Relaxed structures: LiSmS2

Shear strain was applied to LiSmS2 between [0001] and [11-20]. The strain is the decrease of the right angle between them, in hundredths of a radian. Only the atoms relaxed in the strained cells.

LiSmS2 (R-3m), +1.12% shear strain between [0001] and [11-20], spin-polarized, relaxed in PBEsol:
{"group": "P-1", "cell": {"a": 3.963, "b": 3.963, "c": 6.389, "alpha": 89.7, "beta": 72.25, "gamma": 60.0}, "sites": [["Li", "1a", 0, 0, 0], ["S", "2i", 0.4997, 0.2486, 0.7551], ["Sm", "1g", 0, 0.5, 0.5]]}

LiSmS2 (R-3m), +2.25% shear strain between [0001] and [11-20], spin-polarized, relaxed in PBEsol:
{"group": "P-1", "cell": {"a": 3.963, "b": 3.963, "c": 6.369, "alpha": 89.4, "beta": 72.51, "gamma": 60.0}, "sites": [["Li", "1a", 0, 0, 0], ["S", "2i", 0.4972, 0.7546, 0.2449], ["Sm", "1g", 0, 0.5, 0.5]]}

LiSmS2 (R-3m), +3.38% shear strain between [0001] and [11-20], spin-polarized, relaxed in PBEsol:
{"group": "P-1", "cell": {"a": 3.963, "b": 3.963, "c": 6.348, "alpha": 89.09, "beta": 72.77, "gamma": 60.01}, "sites": [["Li", "1a", 0, 0, 0], ["S", "2i", 0.494, 0.7577, 0.245], ["Sm", "1g", 0, 0.5, 0.5]]}
